Relaxed structures: Ta2O5

A uniaxial stress strained Ta2O5 along [010]. Positive strain is tensile. The atoms and the rest of the lattice relaxed, so that the only stress is the imposed one.

Ta2O5 (C2/m), -1.6% uniaxial strain along [010], relaxed in PBEsol (VASP):
{"group": "C2/m", "cell": {"a": 8.704, "b": 6.618, "c": 5.983, "beta": 132.35}, "sites": [["O", "2d", 0, 0.5, 0.5], ["O", "4e", 0.25, 0.25, 0], ["O", "4i", 0.0913, 0, 0.2752], ["Ta", "4i", 0.2182, 0, 0.1201]]}

Ta2O5 (C2/m), -0.8% uniaxial strain along [010], relaxed in PBEsol (VASP):
{"group": "C2/m", "cell": {"a": 8.633, "b": 6.671, "c": 5.89, "beta": 131.8}, "sites": [["O", "2d", 0, 0.5, 0.5], ["O", "4e", 0.25, 0.25, 0], ["O", "4i", 0.0908, 0, 0.2778], ["Ta", "4i", 0.2185, 0, 0.1194]]}

Ta2O5 (C2/m), +0.8% uniaxial strain along [010], relaxed in PBEsol (VASP):
{"group": "C2/m", "cell": {"a": 8.486, "b": 6.779, "c": 5.694, "beta": 130.61}, "sites": [["O", "2d", 0, 0.5, 0.5], ["O", "4e", 0.25, 0.25, 0], ["O", "4i", 0.0897, 0, 0.2836], ["Ta", "4i", 0.219, 0, 0.118]]}

Ta2O5 (C2/m), +1.6% uniaxial strain along [010], relaxed in PBEsol (VASP):
{"group": "C2/m", "cell": {"a": 8.415, "b": 6.833, "c": 5.593, "beta": 130.01}, "sites": [["O", "2d", 0, 0.5, 0.5], ["O", "4e", 0.25, 0.25, 0], ["O", "4i", 0.0892, 0, 0.287], ["Ta", "4i", 0.2192, 0, 0.1171]]}

Ta2O5 (C2/m), +1.6% uniaxial strain along [010], other dimensions held, relaxed in PBEsol (VASP):
{"group": "C2/m", "cell": {"a": 8.56, "b": 6.833, "c": 5.796, "beta": 131.22}, "sites": [["O", "2d", 0, 0.5, 0.5], ["O", "4e", 0.25, 0.25, 0], ["O", "4i", 0.0918, 0, 0.2796], ["Ta", "4i", 0.2189, 0, 0.1154]]}
